Relaxed structures: Ge2Si

In Ge2Si, every Ge atom was replaced by C or Sn. Each began in the structure of Ge2Si, and the atoms and the lattice relaxed within its symmetry.

Ge2Si (P3m1), relaxed in rSCAN (GPAW):
{"group": "P3m1", "cell": {"a": 3.956, "c": 9.681}, "sites": [["Ge", "1a", 0, 0, 0.0037], ["Ge", "1b", "1/3", "2/3", 0.3332], ["Ge", "1c", "2/3", "1/3", 0.663], ["Ge", "1c", "2/3", "1/3", 0.9167], ["Si", "1a", 0, 0, 0.2516], ["Si", "1b", "1/3", "2/3", 0.5819]]}

Ge2Si (P3m1), relaxed in PBEsol (CP2K):
{"group": "P3m1", "cell": {"a": 3.996, "c": 9.778}, "sites": [["Ge", "1a", 0, 0, 0.0045], ["Ge", "1b", "1/3", "2/3", 0.3332], ["Ge", "1c", "2/3", "1/3", 0.6621], ["Ge", "1c", "2/3", "1/3", 0.9168], ["Si", "1a", 0, 0, 0.252], ["Si", "1b", "1/3", "2/3", 0.5814]]}

C2Si (P3m1), relaxed in PBE (VASP):
{"group": "P3m1", "cell": {"a": 2.941, "c": 7.212}, "sites": [["C", "1a", 0, 0, 0.9796], ["C", "1b", "1/3", "2/3", 0.3354], ["C", "1c", "2/3", "1/3", 0.6921], ["C", "1c", "2/3", "1/3", 0.9059], ["Si", "1a", 0, 0, 0.2418], ["Si", "1b", "1/3", "2/3", 0.5952]]}

Sn2Si (P3m1), relaxed in PBE (VASP):
{"group": "P3m1", "cell": {"a": 4.428, "c": 10.866}, "sites": [["Si", "1a", 0, 0, 0.2584], ["Si", "1b", "1/3", "2/3", 0.5762], ["Sn", "1a", 0, 0, 0.0174], ["Sn", "1b", "1/3", "2/3", 0.3332], ["Sn", "1c", "2/3", "1/3", 0.6505], ["Sn", "1c", "2/3", "1/3", 0.9144]]}

Sn2Si (P3m1), relaxed in LDA (GPAW):
{"group": "P3m1", "cell": {"a": 4.324, "c": 10.598}, "sites": [["Si", "1a", 0, 0, 0.2583], ["Si", "1b", "1/3", "2/3", 0.5769], ["Sn", "1a", 0, 0, 0.0164], ["Sn", "1b", "1/3", "2/3", 0.3331], ["Sn", "1c", "2/3", "1/3", 0.6513], ["Sn", "1c", "2/3", "1/3", 0.9141]]}

Sn2Si (P3m1), relaxed in rSCAN (GPAW):
{"group": "P3m1", "cell": {"a": 4.377, "c": 10.75}, "sites": [["Si", "1a", 0, 0, 0.2575], ["Si", "1b", "1/3", "2/3", 0.5763], ["Sn", "1a", 0, 0, 0.0163], ["Sn", "1b", "1/3", "2/3", 0.3333], ["Sn", "1c", "2/3", "1/3", 0.6518], ["Sn", "1c", "2/3", "1/3", 0.9149]]}

Sn2Si (P3m1), relaxed in PBEsol (CP2K):
{"group": "P3m1", "cell": {"a": 4.43, "c": 10.861}, "sites": [["Si", "1a", 0, 0, 0.2585], ["Si", "1b", "1/3", "2/3", 0.5761], ["Sn", "1a", 0, 0, 0.0171], ["Sn", "1b", "1/3", "2/3", 0.3332], ["Sn", "1c", "2/3", "1/3", 0.6505], ["Sn", "1c", "2/3", "1/3", 0.9146]]}
